Relaxed structures: BiSbSeTe2

Sheets with different numbers of (0001) layers were taken from layered BiSbSeTe2, stacked as in the bulk. Indices refer to the conventional cell of the ordered crystal (R3m). Each sheet stands free in vacuum, and its atoms and in-plane lattice relaxed.

BiSbSeTe2 (R3m), relaxed in PBE+D3(BJ) (GPAW):
{"group": "R3m", "cell": {"a": 4.249, "c": 29.22}, "sites": [["Bi", "3a", 0, 0, 0.596], ["Sb", "3a", 0, 0, 0.4016], ["Se", "3a", 0, 0, 0.2098], ["Te", "3a", 0, 0, 0.7931], ["Te", "3a", 0, 0, 0.9994]]}

A sheet of BiSbSeTe2 (R3m), 3 layers, relaxed in PBE+D3(BJ) (GPAW):
15
Lattice="4.2331 0 0 -2.1166 3.666 0 0 0 39.8372" pbc="T T F"
Se 2.117 1.222 6.44
Bi 0 2.444 7.952
Te 0 0 10.067
Sb 2.117 1.222 12.043
Te 0 2.444 13.766
Se 0 0 16.252
Bi 2.117 1.222 17.79
Te 0 2.444 19.883
Sb 0 0 21.868
Te 2.117 1.222 23.584
Se 0 2.444 26.069
Bi 0 0 27.611
Te 2.117 1.222 29.698
Sb 0 2.444 31.682
Te 0 0 33.393
